Y3Cu3SiGe2 (P-62m)

This crystal was derived from Sc3Cu3SiGe2 (P-62m) by replacing Sc by Y.

How was it computed?
The DFT code relaxed the cell in r2SCAN, with the DFT code's soft PAW datasets, plane waves to 500 eV, Gaussian smearing of 0.1 eV. A copy was also relaxed with the hybrid HSE06, PBEsol and the machine-learned potential PET-OMat-S.

Computing times, on virtual CPUs of a shared AMD EPYC server
Method | k-points | One run
r2SCAN | 5×5×8 | 43 s on 1 CPU
PBEsol | 5×5×8 | 30 s on 1 CPU
r2SCAN+D3(BJ) | 5×5×8 | 28 s on 1 CPU
HSE06 | 5×5×8 | 54 s on 6 CPUs
PET-OMat-S | n/a | under 1 s on 1 CPU
One run is the wall time to compute the 9-atom cell from scratch, at fixed geometry with those k-points, plus any analysis of its bands, orbitals and charges, which differs between methods.

HSE06 tends to make a metal's bands too wide and its moments too large, so a GGA is often nearer to measurement. The density of states is a broadened average over interpolated bands, and can be 20% or more from the value at the Fermi level itself.

Where are the atoms?
The crystal is hexagonal (P-62m). Its primitive cell in extended XYZ format, in Å:
9
Lattice="6.8242 0 0 -3.4121 5.91 0 0 0 4.0976" pbc="T T T"
Si 0 0 0
Y 2.877 0 0
Y 1.973 3.418 0
Y -1.439 2.492 0
Cu 5.256 0 2.049
Cu 0.784 1.358 2.049
Cu -2.628 4.552 2.049
Ge 0 3.94 2.049
Ge 3.412 1.97 2.049

What does the calculation predict?
Property | Method and value
Formation energy (eV/atom) | r2SCAN gives −0.699, HSE06 gives −0.738, PBEsol gives −0.692, PET-OMat-S gives −0.647
Volume per atom (Å³) | r2SCAN gives 18.36, HSE06 gives 18.59, PBEsol gives 17.79, PET-OMat-S gives 18.53
Bulk modulus (GPa) | PBEsol gives 103, PET-OMat-S gives 92
Density of states at E_F (states/eV per atom) | r2SCAN gives 0.12, HSE06 gives 0.08, PBEsol gives 0.15
Shear modulus (GPa) | PBEsol gives 62, PET-OMat-S gives 52
Debye temperature from elasticity (K) | PBEsol gives 389, PET-OMat-S gives 360
Highest phonon at Γ (cm⁻¹) | HSE06 gives 270, PBEsol gives 281, PET-OMat-S gives 272

It has no band gap in r2SCAN. It has none in HSE06 either.

What is known of its stability?
At 0 K, r2SCAN finds no imaginary vibration in a supercell of 108 atoms.